Relaxed structures: CsCdCl3

In CsCdCl3, every Cs atom was replaced by K or Rb. Each began in the structure of CsCdCl3, and the atoms and the lattice relaxed within its symmetry.

CsCdCl3 (Pm-3m), relaxed in PBE (GPAW):
{"group": "Pm-3m", "cell": {"a": 5.315}, "sites": [["Cd", "1b", 0.5, 0.5, 0.5], ["Cl", "3c", 0, 0.5, 0.5], ["Cs", "1a", 0, 0, 0]]}

CsCdCl3 (Pm-3m), relaxed in PW91 (VASP):
{"group": "Pm-3m", "cell": {"a": 5.321}, "sites": [["Cd", "1b", 0.5, 0.5, 0.5], ["Cl", "3c", 0, 0.5, 0.5], ["Cs", "1a", 0, 0, 0]]}

CsCdCl3 (Pm-3m), relaxed in PBEsol+D3 (SIESTA):
{"group": "Pm-3m", "cell": {"a": 5.195}, "sites": [["Cd", "1b", 0.5, 0.5, 0.5], ["Cl", "3c", 0, 0.5, 0.5], ["Cs", "1a", 0, 0, 0]]}

KCdCl3 (Pm-3m), unstable to distortion according to a learned potential, relaxed in PBE (GPAW):
{"group": "Pm-3m", "cell": {"a": 5.241}, "sites": [["Cd", "1b", 0.5, 0.5, 0.5], ["Cl", "3c", 0, 0.5, 0.5], ["K", "1a", 0, 0, 0]]}

KCdCl3 (Pm-3m), unstable to distortion according to a learned potential, relaxed in PW91 (VASP):
{"group": "Pm-3m", "cell": {"a": 5.255}, "sites": [["Cd", "1b", 0.5, 0.5, 0.5], ["Cl", "3c", 0, 0.5, 0.5], ["K", "1a", 0, 0, 0]]}

KCdCl3 (Pm-3m), unstable to distortion according to a learned potential, relaxed in r2SCAN+rVV10 (VASP):
{"group": "Pm-3m", "cell": {"a": 5.163}, "sites": [["Cd", "1b", 0.5, 0.5, 0.5], ["Cl", "3c", 0, 0.5, 0.5], ["K", "1a", 0, 0, 0]]}

KCdCl3 (Pm-3m), unstable to distortion according to a learned potential, relaxed in PBEsol+D3 (SIESTA):
{"group": "Pm-3m", "cell": {"a": 5.12}, "sites": [["Cd", "1b", 0.5, 0.5, 0.5], ["Cl", "3c", 0, 0.5, 0.5], ["K", "1a", 0, 0, 0]]}

RbCdCl3 (Pm-3m), unstable to distortion according to a learned potential, relaxed in PBE (GPAW):
{"group": "Pm-3m", "cell": {"a": 5.269}, "sites": [["Cd", "1b", 0.5, 0.5, 0.5], ["Cl", "3c", 0, 0.5, 0.5], ["Rb", "1a", 0, 0, 0]]}

RbCdCl3 (Pm-3m), unstable to distortion according to a learned potential, relaxed in PW91 (VASP):
{"group": "Pm-3m", "cell": {"a": 5.279}, "sites": [["Cd", "1b", 0.5, 0.5, 0.5], ["Cl", "3c", 0, 0.5, 0.5], ["Rb", "1a", 0, 0, 0]]}

RbCdCl3 (Pm-3m), unstable to distortion according to a learned potential, relaxed in r2SCAN+rVV10 (VASP):
{"group": "Pm-3m", "cell": {"a": 5.183}, "sites": [["Cd", "1b", 0.5, 0.5, 0.5], ["Cl", "3c", 0, 0.5, 0.5], ["Rb", "1a", 0, 0, 0]]}

RbCdCl3 (Pm-3m), unstable to distortion according to a learned potential, relaxed in PBEsol+D3 (SIESTA):
{"group": "Pm-3m", "cell": {"a": 5.148}, "sites": [["Cd", "1b", 0.5, 0.5, 0.5], ["Cl", "3c", 0, 0.5, 0.5], ["Rb", "1a", 0, 0, 0]]}

RbCdCl3 (Pm-3m), held on the lattice of CsCdCl3, relaxed in PBE (GPAW):
{"group": "Pm-3m", "cell": {"a": 5.315}, "sites": [["Cd", "1b", 0.5, 0.5, 0.5], ["Cl", "3c", 0, 0.5, 0.5], ["Rb", "1a", 0, 0, 0]]}

RbCdCl3 (Pm-3m), held on the lattice of CsCdCl3, relaxed in PW91 (VASP):
{"group": "Pm-3m", "cell": {"a": 5.321}, "sites": [["Cd", "1b", 0.5, 0.5, 0.5], ["Cl", "3c", 0, 0.5, 0.5], ["Rb", "1a", 0, 0, 0]]}

RbCdCl3 (Pm-3m), held on the lattice of CsCdCl3, relaxed in r2SCAN+rVV10 (VASP):
{"group": "Pm-3m", "cell": {"a": 5.223}, "sites": [["Cd", "1b", 0.5, 0.5, 0.5], ["Cl", "3c", 0, 0.5, 0.5], ["Rb", "1a", 0, 0, 0]]}

RbCdCl3 (Pm-3m), held on the lattice of CsCdCl3, relaxed in PBEsol+D3 (SIESTA):
{"group": "Pm-3m", "cell": {"a": 5.195}, "sites": [["Cd", "1b", 0.5, 0.5, 0.5], ["Cl", "3c", 0, 0.5, 0.5], ["Rb", "1a", 0, 0, 0]]}
